C24H20ClNO2Te2 (P-1)

C24H20ClNO2Te2 was built from C24H20ClNO2S2 (P-1) by replacing S by Te.

Method
The geometry is from rVV10 (our DFT code, 420 eV cutoff) under symmetry constraints. Values from the hybrid HSE06+D3(BJ) (our DFT code) follow a separate relaxation.

Computing times, on virtual CPUs of a shared AMD EPYC server
Method | k-points | One run
rVV10 (our DFT code) | 3×3×2 | 88 s on 4 CPUs
r2SCAN+D3(BJ) (our DFT code) | 3×3×2 | 1.8 min on 4 CPUs
mTASK (VASP) | 3×3×2 | not given
M08-SO (VASP) | 2×2×1 | not given
HSE06+D3(BJ) (our DFT code) | 2×2×2 | 1.9 min on 6 CPUs
HSE06+D3(BJ) (VASP) | 2×2×2 | not given
One run is the wall time to compute the 100-atom cell from scratch, at fixed geometry with those k-points, plus any analysis of its bands, orbitals and charges, which differs between methods. Semilocal runs correct the energies, forces and stresses of HSE06+D3(BJ) (our DFT code) and HSE06+D3(BJ) (VASP) for a coarse k-mesh, and a single run's time leaves them out.

The cell's proportions changed by 23% as it relaxed. Spin-orbit coupling is left out of the properties listed below, though the crystal holds Te. The formation energy's elemental references include diamond-cubic C. HSE06+D3(BJ) (our DFT code): In tests on layered crystals, this functional made a layer's own lattice about 1% too small, and put the layers about 3% too close. The HSE06+D3(BJ) k-mesh is coarse, which can put its gap about 0.05 eV off.

Structure
The crystal is triclinic (P-1). Its primitive cell in POSCAR format:
C24H20ClNO2Te2
1.0
9.039 0.5721 0.3308
1.8887 9.0962 -0.0388
3.8767 2.7463 13.7032
H C N O Te Cl
40 48 2 4 4 2
Direct
0.5872 0.5937 0.0274
0.4128 0.4063 0.9726
0.4248 0.7832 0.9294
0.5752 0.2168 0.0706
0.1285 0.2002 0.1022
0.8715 0.7998 0.8978
0.9639 0.3856 0.9988
0.0361 0.6144 0.0012
0.6167 0.4723 0.4136
0.3833 0.5277 0.5864
0.7792 0.5519 0.3433
0.2208 0.4481 0.6567
0.6935 0.5897 0.5236
0.3065 0.4103 0.4764
0.6897 0.7638 0.4404
0.3103 0.2362 0.5596
0.5104 0.7026 0.5051
0.4896 0.2974 0.4949
0.731 0.4749 0.1159
0.269 0.5251 0.8841
0.8204 0.4836 0.2051
0.1796 0.5164 0.7949
0.4325 0.402 0.2137
0.5675 0.598 0.7863
0.3263 0.1791 0.3134
0.6737 0.8209 0.6866
0.4844 0.9837 0.4165
0.5156 0.0163 0.5835
0.7508 0.0151 0.4149
0.2492 0.9849 0.5851
0.7701 0.4131 0.6842
0.2299 0.5869 0.3158
0.9362 0.4946 0.6233
0.0638 0.5054 0.3767
0.8856 0.2013 0.5816
0.1144 0.7987 0.4184
0.8609 0.3813 0.5061
0.1391 0.6187 0.4939
0.0527 0.2845 0.5189
0.9473 0.7155 0.4811
0.499 0.7136 0.1549
0.501 0.2864 0.8451
0.5071 0.6911 0.0585
0.4929 0.3089 0.9415
0.4165 0.7965 0.0039
0.5835 0.2035 0.9961
0.3161 0.9273 0.0439
0.6839 0.0727 0.9561
0.2221 0.0423 0.996
0.7779 0.9577 0.004
0.1278 0.1777 0.0317
0.8722 0.8223 0.9683
0.038 0.2805 0.9748
0.962 0.7195 0.0252
0.043 0.2472 0.8824
0.957 0.7528 0.1176
0.5857 0.6241 0.2183
0.4143 0.3759 0.7817
0.5572 0.6709 0.3135
0.4428 0.3291 0.6865
0.654 0.5819 0.3846
0.346 0.4181 0.6154
0.6357 0.6639 0.4683
0.3643 0.3361 0.5317
0.7068 0.4804 0.1943
0.2932 0.5196 0.8057
0.6513 0.3383 0.2562
0.3487 0.6617 0.7438
0.5021 0.3175 0.2583
0.4979 0.6825 0.7417
0.4416 0.1918 0.315
0.5584 0.8082 0.685
0.5296 0.0832 0.373
0.4704 0.9168 0.627
0.6784 0.1003 0.3725
0.3216 0.8997 0.6275
0.7386 0.2255 0.3134
0.2614 0.7745 0.6866
0.9597 0.3367 0.815
0.0403 0.6633 0.185
0.8557 0.4745 0.8375
0.1443 0.5255 0.1625
0.984 0.2886 0.7215
0.016 0.7114 0.2785
0.8977 0.3852 0.6466
0.1023 0.6148 0.3534
0.9261 0.3088 0.5581
0.0739 0.6912 0.4419
0.7718 0.5886 0.8579
0.2282 0.4114 0.1421
0.4511 0.7841 0.3372
0.5489 0.2159 0.6628
0.0806 0.168 0.7028
0.9194 0.832 0.2972
0.3367 0.9158 0.1907
0.6633 0.0842 0.8093
0.1979 0.043 0.8516
0.8021 0.957 0.1484
0.9316 0.2353 0.3108
0.0684 0.7647 0.6892

Stability
At 0 K, rVV10 finds almost no stiffness against one strain, though r2SCAN+D3(BJ) in our DFT code finds no imaginary vibration at the zone centre.

Properties
Property | Method and value
Band gap (eV) | rVV10 gives 0.74, HSE06+D3(BJ) gives 1.37
Formation energy (eV/atom) | rVV10 gives −0.099, HSE06+D3(BJ) gives −0.025
Volume per atom (Å³) | rVV10 gives 11.03, HSE06+D3(BJ) gives 11.12

In rVV10 the gap is direct; the valence edge is mainly C p and Te p; the conduction edge is mainly C p. M08-SO typically makes a semiconductor's gap 1.7 eV too wide. The hybrid M08-SO in the program VASP disagrees on the band gap, giving 3.31 eV. The machine-learned potential MACE-MPA-0+D3(BJ) has no result, as it relaxes the crystal to another structure.